Relaxed structures: Al2TiO5

The amount of Cr in Al2TiO5 was varied, by putting it in place of one Al atom in cells of 48, 32 and 16 atoms. In each cell the atoms and the lattice relaxed.

Cr substituting for Al in Al2TiO5 (Cmcm), 8.33% Cr, spin-polarized, relaxed in HSE06:
48
Lattice="5.4103 4.6757 -0.0004 -5.4103 4.6757 -0.0004 0 -0.0008 9.6501" pbc="T T T"
Al 0.031 1.298 0.52
Al -1.834 5.974 0.519
O -1.725 1.784 0.64
Cr 1.803 6.023 0.555
O -0.079 6.459 0.64
O 1.803 1.741 0.655
O 1.803 4.202 1.142
O -1.798 4.254 1.124
O -0.005 8.93 1.123
Ti 1.803 2.943 2.442
Ti -1.787 2.962 2.412
O 1.803 6.929 2.428
Ti -0.016 7.637 2.412
O 0.007 2.218 2.453
O -1.81 6.894 2.452
O -1.795 4.261 3.69
O 1.803 4.257 3.706
O -0.008 8.936 3.689
O -1.811 1.764 4.181
O 1.803 1.754 4.202
O 0.007 6.439 4.18
Al -0.004 1.318 4.285
Al -1.799 5.994 4.285
Al 1.803 5.989 4.296
Al -1.804 3.362 5.357
Al 1.803 3.355 5.374
Al 0 8.038 5.356
O -0.007 2.915 5.477
O -1.796 7.591 5.476
O 1.803 7.595 5.484
O -0.008 0.415 5.95
O -1.795 5.091 5.949
O 1.803 5.095 5.961
Ti 0.002 1.716 7.226
O -1.802 2.449 7.249
O 1.803 2.44 7.207
Ti -1.805 6.392 7.226
Ti 1.803 6.401 7.235
O -0.001 7.124 7.248
O 0.006 0.413 8.509
O -1.81 5.088 8.509
O 1.803 5.086 8.504
O 0.024 2.92 8.973
O -1.828 7.596 8.973
O 1.803 7.621 8.992
Al -1.779 3.358 9.101
Al 1.803 3.36 9.114
Al -0.024 8.034 9.101

Cr substituting for Al in Al2TiO5 (Cmcm), 8.33% Cr, spin-polarized, relaxed in PBEsol:
48
Lattice="5.4372 4.6828 -0.0045 -5.4372 4.6828 -0.0045 0 -0.0094 9.6266" pbc="T T T"
Al 0.028 1.308 0.535
Al -1.841 5.991 0.53
Cr 1.812 6.024 0.546
O 1.812 1.748 0.641
O -1.75 1.774 0.621
O -0.063 6.457 0.616
O 1.812 4.232 1.143
O -1.816 4.258 1.123
O 0.003 8.94 1.118
O 0.001 2.194 2.424
Ti -1.806 2.94 2.399
Ti 1.812 2.932 2.427
O -1.813 6.877 2.419
O 1.812 6.904 2.429
Ti -0.007 7.623 2.394
O -1.803 4.256 3.672
O 1.812 4.258 3.69
O -0.009 8.939 3.668
O 1.812 1.745 4.183
O -1.816 1.752 4.176
O 0.004 6.435 4.172
Al -0.003 1.314 4.266
Al -1.809 5.997 4.261
Al 1.812 5.995 4.274
Al -1.81 3.357 5.348
Al -0.002 8.04 5.343
Al 1.812 3.354 5.361
O -1.81 7.603 5.45
O -0.002 2.92 5.454
O 1.812 7.606 5.457
O -0.004 0.412 5.941
O -1.809 5.095 5.936
O 1.812 5.098 5.952
Ti 0.003 1.73 7.211
O -1.809 2.469 7.226
O 1.812 2.463 7.203
Ti -1.815 6.412 7.207
Ti 1.812 6.426 7.212
O -0.004 7.152 7.222
O 0.007 0.412 8.487
O -1.82 5.094 8.483
O 1.812 5.095 8.484
O 0.019 2.927 8.966
O -1.831 7.61 8.962
O 1.812 7.632 8.968
Al -1.792 3.357 9.071
Al 1.812 3.354 9.084
Al -0.021 8.039 9.066

Cr substituting for Al in Al2TiO5 (Cmcm), 8.33% Cr, spin-polarized, relaxed in r2SCAN:
48
Lattice="5.4211 4.6811 -0.0017 -5.4211 4.6811 -0.0017 0 -0.0034 9.6624" pbc="T T T"
Al 0.031 1.301 0.528
Al -1.838 5.982 0.526
O 1.807 1.738 0.645
O -1.73 1.779 0.631
Cr 1.807 6.024 0.554
O -0.077 6.46 0.629
O 1.807 4.21 1.14
O -1.805 4.259 1.124
O -0.002 8.94 1.122
O 0.005 2.199 2.448
Ti 1.807 2.937 2.443
Ti -1.793 2.954 2.414
O -1.812 6.88 2.446
O 1.807 6.916 2.441
Ti -0.014 7.636 2.412
O -1.797 4.262 3.696
O 1.807 4.26 3.709
O -0.01 8.943 3.694
O 1.807 1.746 4.211
O -1.812 1.756 4.195
O 0.005 6.437 4.193
Al -0.004 1.316 4.288
Al -1.803 5.997 4.287
Al 1.807 5.996 4.294
Al -1.806 3.363 5.367
Al 1.807 3.359 5.381
Al -0.001 8.044 5.365
O -0.004 2.924 5.475
O -1.803 7.605 5.473
O 1.807 7.609 5.479
O -0.007 0.414 5.957
O -1.8 5.095 5.956
O 1.807 5.1 5.965
Ti 0.002 1.724 7.237
O 1.807 2.461 7.222
Ti -1.809 6.405 7.235
Ti 1.807 6.417 7.24
O -1.805 2.469 7.255
O -0.002 7.15 7.253
O 0.006 0.413 8.524
O -1.813 5.094 8.522
O 1.807 5.09 8.512
O 0.022 2.931 8.995
O -1.829 7.612 8.993
O 1.807 7.637 9.006
Al -1.784 3.362 9.11
Al 1.807 3.36 9.119
Al -0.023 8.043 9.109

Cr substituting for Al in Al2TiO5 (Cmcm), 8.33% Cr, spin-polarized, relaxed in r2SCAN+rVV10:
48
Lattice="5.4152 4.671 -0.0021 -5.4152 4.671 -0.0021 0 -0.0043 9.6381" pbc="T T T"
Al 0.031 1.298 0.531
Al -1.836 5.97 0.529
O 1.805 1.732 0.641
O -1.73 1.771 0.627
Cr 1.805 6.01 0.552
O -0.075 6.442 0.625
O -1.804 4.248 1.123
O 1.805 4.2 1.137
O -0.001 8.919 1.121
O 0.005 2.187 2.438
Ti -1.792 2.942 2.407
Ti 1.805 2.925 2.435
O -1.81 6.858 2.436
O 1.805 6.895 2.436
Ti -0.014 7.613 2.405
O 1.805 4.249 3.697
O -1.795 4.25 3.685
O -0.01 8.922 3.683
O -1.809 1.747 4.185
O 1.805 1.738 4.2
O 0.004 6.418 4.183
Al -0.003 1.311 4.276
Al -1.802 5.982 4.274
Al 1.805 5.982 4.28
Al -1.803 3.356 5.355
Al 1.805 3.353 5.368
Al -0.002 8.027 5.353
O -0.003 2.921 5.46
O -1.802 7.592 5.458
O 1.805 7.596 5.463
O -0.006 0.413 5.944
O -1.799 5.084 5.942
O 1.805 5.09 5.95
Ti 0.002 1.725 7.22
O -1.803 2.469 7.235
O 1.805 2.461 7.207
Ti -1.807 6.396 7.218
Ti 1.805 6.408 7.221
O -0.002 7.14 7.233
O 0.006 0.413 8.502
O -1.811 5.084 8.5
O 1.805 5.079 8.487
O 0.021 2.928 8.974
O -1.826 7.599 8.972
O 1.805 7.624 8.983
Al -1.783 3.355 9.086
Al 1.805 3.352 9.092
Al -0.022 8.026 9.084

Cr substituting for Al in Al2TiO5 (Cmcm), 12.5% Cr, spin-polarized, relaxed in HSE06:
32
Lattice="-1.8081 4.6797 -0.0004 5.4276 4.681 -0.0006 -3.6176 0.0003 -9.6461" pbc="T T T"
Cr -3.615 1.343 -9.091
Al -1.809 5.968 -9.141
O -1.736 1.787 -9.004
O -0.071 6.446 -9.003
O -1.806 4.255 -8.524
O -0.002 8.886 -8.511
Ti -1.797 2.966 -7.226
O -1.813 6.911 -7.167
O 1.816 6.92 -7.208
Ti -0.011 7.625 -7.214
O -1.807 4.267 -5.953
O 1.809 4.261 -5.951
O -1.815 1.765 -5.455
O 0.009 6.439 -5.454
Al -1.81 6.006 -5.365
Al 1.813 5.994 -5.355
Al -1.808 3.363 -4.286
Al 1.809 3.363 -4.281
O 0 2.919 -4.171
O 1.811 7.603 -4.163
O -1.809 5.099 -3.698
O 1.811 5.098 -3.694
Ti 0 1.721 -2.423
O -1.802 2.446 -2.415
O 1.803 2.449 -2.416
Ti 1.811 6.41 -2.424
O 0.004 0.408 -1.149
O 1.805 5.096 -1.147
O 0 2.944 -0.661
O 1.811 7.616 -0.703
Al 1.824 3.366 -0.554
Al 3.605 8.037 -0.545

Cr substituting for Al in Al2TiO5 (Cmcm), 12.5% Cr, spin-polarized, relaxed in PBEsol:
32
Lattice="-1.818 4.6839 -0.0067 5.455 4.6843 -0.0068 -3.6363 0.0137 -9.6155" pbc="T T T"
Cr -3.634 1.351 -9.066
Al -1.82 5.999 -9.09
O -1.764 1.791 -8.998
O -0.054 6.462 -8.999
O -1.821 4.269 -8.494
O 0.003 8.928 -8.489
Ti -1.814 2.951 -7.215
O -1.826 6.889 -7.194
O 1.827 6.909 -7.185
Ti -0.005 7.621 -7.21
O -1.81 4.268 -5.943
O 1.81 4.267 -5.943
O -1.819 1.76 -5.438
Al -1.819 6.011 -5.362
Al 1.82 6.008 -5.355
O 0.001 6.444 -5.446
Al -1.818 3.365 -4.27
Al 1.819 3.368 -4.269
O 0 2.932 -4.164
O 1.819 7.618 -4.173
O -1.819 5.108 -3.682
O 1.82 5.109 -3.683
Ti 0 1.751 -2.416
O -1.816 2.479 -2.406
O 1.817 2.479 -2.406
Ti 1.819 6.434 -2.418
O 0.002 0.42 -1.142
O 1.816 5.109 -1.147
O -0.001 2.96 -0.656
O 1.82 7.632 -0.682
Al 1.831 3.371 -0.561
Al 3.625 8.045 -0.559

Cr substituting for Al in Al2TiO5 (Cmcm), 12.5% Cr, spin-polarized, relaxed in r2SCAN:
32
Lattice="-1.8121 4.6845 -0.0023 5.439 4.6856 -0.0025 -3.6254 0.0043 -9.6581" pbc="T T T"
Cr -3.623 1.344 -9.103
Al -1.814 5.98 -9.143
O -1.742 1.788 -9.029
O -0.069 6.452 -9.028
O -1.813 4.263 -8.536
O 0 8.901 -8.527
Ti -1.802 2.961 -7.238
O -1.818 6.896 -7.191
O 1.821 6.912 -7.21
Ti -0.009 7.626 -7.227
O -1.807 4.27 -5.96
O 1.809 4.267 -5.959
O -1.816 1.759 -5.454
O 0.005 6.44 -5.456
Al -1.814 6.01 -5.376
Al 1.816 6.003 -5.368
Al -1.812 3.366 -4.289
Al 1.813 3.369 -4.286
O 0.001 2.931 -4.184
O 1.814 7.619 -4.182
O -1.813 5.105 -3.704
O 1.815 5.105 -3.702
Ti 0.001 1.734 -2.428
O -1.807 2.469 -2.419
O 1.809 2.472 -2.419
Ti 1.814 6.425 -2.427
O 0.005 0.409 -1.152
O 1.808 5.105 -1.146
O -0.001 2.959 -0.658
O 1.815 7.635 -0.694
Al 1.827 3.371 -0.559
Al 3.613 8.045 -0.553

Cr substituting for Al in Al2TiO5 (Cmcm), 12.5% Cr, spin-polarized, relaxed in r2SCAN+rVV10:
32
Lattice="-1.8102 4.6742 -0.003 5.4333 4.6752 -0.0031 -3.6216 0.0058 -9.6326" pbc="T T T"
Cr -3.619 1.341 -9.079
Al -1.812 5.97 -9.112
O -1.743 1.782 -9.007
O -0.067 6.436 -9.007
O -1.812 4.253 -8.512
O 0.002 8.883 -8.505
Ti -1.801 2.948 -7.22
O -1.816 6.873 -7.18
O 1.819 6.893 -7.19
Ti -0.008 7.604 -7.21
O -1.804 4.259 -5.946
O 1.805 4.257 -5.945
O -1.813 1.751 -5.441
Al -1.812 5.995 -5.364
Al 1.814 5.99 -5.356
O 0.004 6.423 -5.442
Al -1.81 3.359 -4.276
Al 1.811 3.363 -4.273
O 0 2.929 -4.174
O 1.812 7.606 -4.175
O -1.811 5.095 -3.694
O 1.813 5.095 -3.691
Ti 0.001 1.737 -2.421
O -1.806 2.469 -2.412
O 1.807 2.473 -2.413
Ti 1.812 6.417 -2.42
O 0.005 0.41 -1.151
O 1.806 5.096 -1.143
O 0 2.957 -0.657
O 1.813 7.624 -0.69
Al 1.825 3.366 -0.559
Al 3.61 8.028 -0.555

Cr substituting for Al in Al2TiO5 (Cmcm), 25% Cr, spin-polarized, relaxed in HSE06:
16
Lattice="-3.6694 0 0 -1.8347 4.6821 -0.004 0 0.0083 -9.5961" pbc="T T T"
Cr -3.669 1.346 -9.053
O -1.835 1.794 -8.972
O -1.835 4.212 -8.474
Ti -1.835 2.944 -7.179
O -3.669 2.242 -7.138
O -1.835 4.266 -5.924
O -1.835 1.763 -5.42
Al -3.669 1.326 -5.335
Al -1.835 3.361 -4.257
O -3.669 2.924 -4.147
O -3.669 0.423 -3.677
Ti -3.669 1.741 -2.414
O -1.835 2.451 -2.404
O -3.669 0.411 -1.157
O -3.669 2.959 -0.69
Al -1.835 3.36 -0.561

Cr substituting for Al in Al2TiO5 (Cmcm), 25% Cr, spin-polarized, relaxed in PBEsol:
16
Lattice="-3.6719 0 0 -1.8359 4.6874 -0.0104 0 0.0214 -9.5893" pbc="T T T"
Cr -3.672 1.344 -9.051
O -1.836 1.807 -8.986
O -1.836 4.247 -8.469
Ti -1.836 2.936 -7.183
O -3.672 2.223 -7.142
O -1.836 4.272 -5.929
O -1.836 1.763 -5.415
Al -3.672 1.33 -5.34
Al -1.836 3.37 -4.257
O -3.672 2.939 -4.153
O -3.672 0.429 -3.665
Ti -3.672 1.768 -2.414
O -1.836 2.484 -2.401
O -3.672 0.421 -1.149
O -3.672 2.971 -0.677
Al -1.836 3.366 -0.568

Cr substituting for Al in Al2TiO5 (Cmcm), 25% Cr, spin-polarized, relaxed in r2SCAN:
16
Lattice="-3.6732 0 0 -1.8366 4.6879 -0.0058 0 0.0119 -9.6179" pbc="T T T"
Cr -3.673 1.342 -9.074
O -1.837 1.799 -9.005
O -1.837 4.223 -8.496
O -3.673 2.227 -7.15
Ti -1.837 2.941 -7.195
O -1.837 4.272 -5.937
O -1.837 1.76 -5.423
Al -3.673 1.328 -5.35
Al -1.837 3.367 -4.266
O -3.673 2.937 -4.164
O -3.673 0.424 -3.686
Ti -3.673 1.754 -2.421
O -1.837 2.473 -2.411
O -3.673 0.412 -1.158
O -3.673 2.974 -0.686
Al -1.837 3.365 -0.567

Cr substituting for Al in Al2TiO5 (Cmcm), 25% Cr, spin-polarized, relaxed in r2SCAN+rVV10:
16
Lattice="-3.6679 0 0 -1.8339 4.6772 -0.0061 0 0.0125 -9.5967" pbc="T T T"
Cr -3.668 1.339 -9.053
O -1.834 1.792 -8.986
O -1.834 4.214 -8.477
Ti -1.834 2.929 -7.18
O -3.668 2.218 -7.135
O -1.834 4.261 -5.925
O -1.834 1.751 -5.41
Al -3.668 1.324 -5.339
Al -1.834 3.361 -4.256
O -3.668 2.935 -4.157
O -3.668 0.424 -3.676
Ti -3.668 1.755 -2.416
O -1.834 2.472 -2.405
O -3.668 0.412 -1.157
O -3.668 2.972 -0.683
Al -1.834 3.358 -0.567
